Relaxed structures: In3GaSe4

In a sheet of In3GaSe4, every Se atom was replaced by S or Te. Each began in the structure of In3GaSe4, and the atoms and the in-plane lattice relaxed within its symmetry.

A sheet of In3GaSe4, relaxed in PBEsol (Quantum ESPRESSO):
8
Lattice="3.921 0 0 0 6.8063 0 0 0 18.3401" pbc="T T F"
Se 2.941 0.66 6.506
Se 0.98 3.872 6.638
Ga 2.941 2.791 7.749
In 0.98 6.265 7.804
In 2.941 2.797 10.373
In 0.98 6.244 10.556
Se 0.98 3.91 11.727
Se 2.941 0.602 11.837

A sheet of In3GaSe4, relaxed in MS2 (GPAW):
8
Lattice="3.9301 0 0 0 6.8222 0 0 0 18.3401" pbc="T T F"
Se 2.948 0.656 6.507
Se 0.983 3.884 6.645
Ga 2.948 2.794 7.754
In 0.983 6.281 7.799
In 2.948 2.8 10.38
In 0.983 6.264 10.55
Se 0.983 3.926 11.719
Se 2.948 0.599 11.835

A sheet of In3GaS4, relaxed in MS2 (GPAW):
8
Lattice="3.7757 0 0 0 6.5573 0 0 0 18.1264" pbc="T T F"
S 2.832 0.635 6.484
S 0.944 3.73 6.62
Ga 2.832 2.686 7.639
In 0.944 6.038 7.693
In 2.832 2.693 10.273
In 0.944 6.017 10.447
S 0.944 3.772 11.532
S 2.832 0.576 11.642

A sheet of In3GaTe4, relaxed in PBEsol (Quantum ESPRESSO):
8
Lattice="4.2146 0 0 0 7.3103 0 0 0 18.6753" pbc="T T F"
Te 3.161 0.696 6.564
Te 1.054 4.166 6.699
Ga 3.161 2.999 7.924
In 1.054 6.725 7.963
In 3.161 3.004 10.541
In 1.054 6.711 10.712
Te 1.054 4.207 11.993
Te 3.161 0.642 12.108

A sheet of In3GaTe4, relaxed in MS2 (GPAW):
8
Lattice="4.2182 0 0 0 7.3176 0 0 0 18.6753" pbc="T T F"
Te 3.164 0.696 6.576
Te 1.055 4.17 6.715
Ga 3.164 3.001 7.93
In 1.055 6.732 7.961
In 3.164 3.005 10.544
In 1.055 6.721 10.707
Te 1.055 4.215 11.977
Te 3.164 0.639 12.096

A sheet of In3GaS4, held on the lattice of In3GaSe4, relaxed in PBEsol (Quantum ESPRESSO):
8
Lattice="3.9217 0 0 0 6.8074 0 0 0 18.3401" pbc="T T F"
S 2.941 0.679 6.681
S 0.98 3.853 6.815
Ga 2.941 2.79 7.76
In 0.98 6.263 7.782
In 2.941 2.807 10.395
In 0.98 6.239 10.548
S 2.941 0.588 11.648
S 0.98 3.926 11.561

A sheet of In3GaS4, held on the lattice of In3GaSe4, relaxed in PBE (GPAW):
8
Lattice="4.0015 0 0 0 6.9441 0 0 0 18.3401" pbc="T T F"
S 3.001 0.687 6.67
S 1 3.934 6.799
Ga 3.001 2.85 7.751
In 1 6.386 7.753
In 3.001 2.865 10.426
In 1 6.363 10.562
S 1 4.009 11.574
S 3.001 0.594 11.655

A sheet of In3GaS4, held on the lattice of In3GaSe4, relaxed in MS2 (GPAW):
8
Lattice="3.9301 0 0 0 6.8223 0 0 0 18.3401" pbc="T T F"
S 2.948 0.673 6.673
S 0.983 3.868 6.812
Ga 2.948 2.796 7.768
In 0.983 6.277 7.776
In 2.948 2.809 10.404
In 0.983 6.257 10.54
S 0.983 3.938 11.561
S 2.948 0.586 11.655
